Relaxed structures: Ba3SrO4

In Ba3SrO4, a fraction x of the Ba atoms was replaced by Pb. Every composition used one cell of 8 atoms with 3 of these sites, and the atoms and the lattice relaxed.

Ba3SrO4 (Pm-3m), relaxed in WC (Quantum ESPRESSO):
{"group": "Pm-3m", "cell": {"a": 5.434}, "sites": [["Ba", "3c", 0, 0.5, 0.5], ["O", "1b", 0.5, 0.5, 0.5], ["O", "3d", 0, 0, 0.5], ["Sr", "1a", 0, 0, 0]]}

Ba3SrO4 (Pm-3m), relaxed in TM (VASP):
{"group": "Pm-3m", "cell": {"a": 5.453}, "sites": [["Ba", "3c", 0, 0.5, 0.5], ["O", "1b", 0.5, 0.5, 0.5], ["O", "3d", 0, 0, 0.5], ["Sr", "1a", 0, 0, 0]]}

Ba3SrO4 (Pm-3m), relaxed in r2SCAN+rVV10 (VASP):
{"group": "Pm-3m", "cell": {"a": 5.44}, "sites": [["Ba", "3c", 0, 0.5, 0.5], ["O", "1b", 0.5, 0.5, 0.5], ["O", "3d", 0, 0, 0.5], ["Sr", "1a", 0, 0, 0]]}

Ba3SrO4 (Pm-3m), relaxed in HSE06 (our DFT code):
{"group": "Pm-3m", "cell": {"a": 5.45}, "sites": [["Ba", "3c", 0, 0.5, 0.5], ["O", "1b", 0.5, 0.5, 0.5], ["O", "3d", 0, 0, 0.5], ["Sr", "1a", 0, 0, 0]]}

Ba3SrO4 (Pm-3m), relaxed in HSE03 (our DFT code):
{"group": "Pm-3m", "cell": {"a": 5.452}, "sites": [["Ba", "3c", 0, 0.5, 0.5], ["O", "1b", 0.5, 0.5, 0.5], ["O", "3d", 0, 0, 0.5], ["Sr", "1a", 0, 0, 0]]}

Ba3SrO4 (Pm-3m), relaxed in LDA (SIESTA):
{"group": "Pm-3m", "cell": {"a": 5.363}, "sites": [["Ba", "3c", 0, 0.5, 0.5], ["O", "1b", 0.5, 0.5, 0.5], ["O", "3d", 0, 0, 0.5], ["Sr", "1a", 0, 0, 0]]}

Ba2PbSrO4 (P4/mmm), unstable to distortion according to a learned potential, relaxed in PBEsol (our DFT code):
{"group": "P4/mmm", "cell": {"a": 5.333, "c": 5.316}, "sites": [["Ba", "2e", 0, 0.5, 0.5], ["O", "1b", 0, 0, 0.5], ["O", "1d", 0.5, 0.5, 0.5], ["O", "2f", 0, 0.5, 0], ["Pb", "1c", 0.5, 0.5, 0], ["Sr", "1a", 0, 0, 0]]}

Ba2PbSrO4 (P4/mmm), unstable to distortion according to a learned potential, relaxed in WC (Quantum ESPRESSO):
{"group": "P4/mmm", "cell": {"a": 5.35, "c": 5.334}, "sites": [["Ba", "2e", 0, 0.5, 0.5], ["O", "1b", 0, 0, 0.5], ["O", "1d", 0.5, 0.5, 0.5], ["O", "2f", 0, 0.5, 0], ["Pb", "1c", 0.5, 0.5, 0], ["Sr", "1a", 0, 0, 0]]}

Ba2PbSrO4 (P4/mmm), unstable to distortion according to a learned potential, relaxed in TM (VASP):
{"group": "P4/mmm", "cell": {"a": 5.367, "c": 5.353}, "sites": [["Ba", "2e", 0, 0.5, 0.5], ["O", "1b", 0, 0, 0.5], ["O", "1d", 0.5, 0.5, 0.5], ["O", "2f", 0, 0.5, 0], ["Pb", "1c", 0.5, 0.5, 0], ["Sr", "1a", 0, 0, 0]]}

Ba2PbSrO4 (P4/mmm), unstable to distortion according to a learned potential, relaxed in r2SCAN+rVV10 (VASP):
{"group": "P4/mmm", "cell": {"a": 5.35, "c": 5.336}, "sites": [["Ba", "2e", 0, 0.5, 0.5], ["O", "1b", 0, 0, 0.5], ["O", "1d", 0.5, 0.5, 0.5], ["O", "2f", 0, 0.5, 0], ["Pb", "1c", 0.5, 0.5, 0], ["Sr", "1a", 0, 0, 0]]}

Ba2PbSrO4 (P4/mmm), unstable to distortion according to a learned potential, relaxed in HSE06 (our DFT code):
{"group": "P4/mmm", "cell": {"a": 5.369, "c": 5.353}, "sites": [["Ba", "2e", 0, 0.5, 0.5], ["O", "1b", 0, 0, 0.5], ["O", "1d", 0.5, 0.5, 0.5], ["O", "2f", 0, 0.5, 0], ["Pb", "1c", 0.5, 0.5, 0], ["Sr", "1a", 0, 0, 0]]}

Ba2PbSrO4 (P4/mmm), unstable to distortion according to a learned potential, relaxed in HSE03 (our DFT code):
{"group": "P4/mmm", "cell": {"a": 5.371, "c": 5.355}, "sites": [["Ba", "2e", 0, 0.5, 0.5], ["O", "1b", 0, 0, 0.5], ["O", "1d", 0.5, 0.5, 0.5], ["O", "2f", 0, 0.5, 0], ["Pb", "1c", 0.5, 0.5, 0], ["Sr", "1a", 0, 0, 0]]}

Ba2PbSrO4 (P4/mmm), unstable to distortion according to a learned potential, relaxed in LDA (SIESTA):
{"group": "P4/mmm", "cell": {"a": 5.285, "c": 5.271}, "sites": [["Ba", "2e", 0, 0.5, 0.5], ["O", "1b", 0, 0, 0.5], ["O", "1d", 0.5, 0.5, 0.5], ["O", "2f", 0, 0.5, 0], ["Pb", "1c", 0.5, 0.5, 0], ["Sr", "1a", 0, 0, 0]]}

BaPb2SrO4 (P4/mmm), unstable to distortion according to a learned potential, relaxed in PBEsol (our DFT code):
{"group": "P4/mmm", "cell": {"a": 5.259, "c": 5.217}, "sites": [["Ba", "1c", 0.5, 0.5, 0], ["O", "1b", 0, 0, 0.5], ["O", "1d", 0.5, 0.5, 0.5], ["O", "2f", 0, 0.5, 0], ["Pb", "2e", 0, 0.5, 0.5], ["Sr", "1a", 0, 0, 0]]}

BaPb2SrO4 (P4/mmm), unstable to distortion according to a learned potential, relaxed in HSE06 (our DFT code):
{"group": "P4/mmm", "cell": {"a": 5.294, "c": 5.251}, "sites": [["Ba", "1c", 0.5, 0.5, 0], ["O", "1b", 0, 0, 0.5], ["O", "1d", 0.5, 0.5, 0.5], ["O", "2f", 0, 0.5, 0], ["Pb", "2e", 0, 0.5, 0.5], ["Sr", "1a", 0, 0, 0]]}

BaPb2SrO4 (P4/mmm), unstable to distortion according to a learned potential, relaxed in HSE03 (our DFT code):
{"group": "P4/mmm", "cell": {"a": 5.297, "c": 5.253}, "sites": [["Ba", "1c", 0.5, 0.5, 0], ["O", "1b", 0, 0, 0.5], ["O", "1d", 0.5, 0.5, 0.5], ["O", "2f", 0, 0.5, 0], ["Pb", "2e", 0, 0.5, 0.5], ["Sr", "1a", 0, 0, 0]]}

BaPb2SrO4 (P4/mmm), unstable to distortion according to a learned potential, relaxed in LDA (SIESTA):
{"group": "P4/mmm", "cell": {"a": 5.213, "c": 5.174}, "sites": [["Ba", "1c", 0.5, 0.5, 0], ["O", "1b", 0, 0, 0.5], ["O", "1d", 0.5, 0.5, 0.5], ["O", "2f", 0, 0.5, 0], ["Pb", "2e", 0, 0.5, 0.5], ["Sr", "1a", 0, 0, 0]]}

Pb3SrO4 (Pm-3m), unstable to distortion according to a learned potential, relaxed in TM (VASP):
{"group": "Pm-3m", "cell": {"a": 5.19}, "sites": [["O", "1b", 0.5, 0.5, 0.5], ["O", "3d", 0, 0, 0.5], ["Pb", "3c", 0, 0.5, 0.5], ["Sr", "1a", 0, 0, 0]]}

Pb3SrO4 (Pm-3m), unstable to distortion according to a learned potential, relaxed in r2SCAN+rVV10 (VASP):
{"group": "Pm-3m", "cell": {"a": 5.16}, "sites": [["O", "1b", 0.5, 0.5, 0.5], ["O", "3d", 0, 0, 0.5], ["Pb", "3c", 0, 0.5, 0.5], ["Sr", "1a", 0, 0, 0]]}

Pb3SrO4 (Pm-3m), unstable to distortion according to a learned potential, relaxed in HSE06 (our DFT code):
{"group": "Pm-3m", "cell": {"a": 5.196}, "sites": [["O", "1b", 0.5, 0.5, 0.5], ["O", "3d", 0, 0, 0.5], ["Pb", "3c", 0, 0.5, 0.5], ["Sr", "1a", 0, 0, 0]]}

Pb3SrO4 (Pm-3m), unstable to distortion according to a learned potential, relaxed in HSE03 (our DFT code):
{"group": "Pm-3m", "cell": {"a": 5.199}, "sites": [["O", "1b", 0.5, 0.5, 0.5], ["O", "3d", 0, 0, 0.5], ["Pb", "3c", 0, 0.5, 0.5], ["Sr", "1a", 0, 0, 0]]}

Pb3SrO4 (Pm-3m), unstable to distortion according to a learned potential, relaxed in LDA (SIESTA):
{"group": "Pm-3m", "cell": {"a": 5.12}, "sites": [["O", "1b", 0.5, 0.5, 0.5], ["O", "3d", 0, 0, 0.5], ["Pb", "3c", 0, 0.5, 0.5], ["Sr", "1a", 0, 0, 0]]}
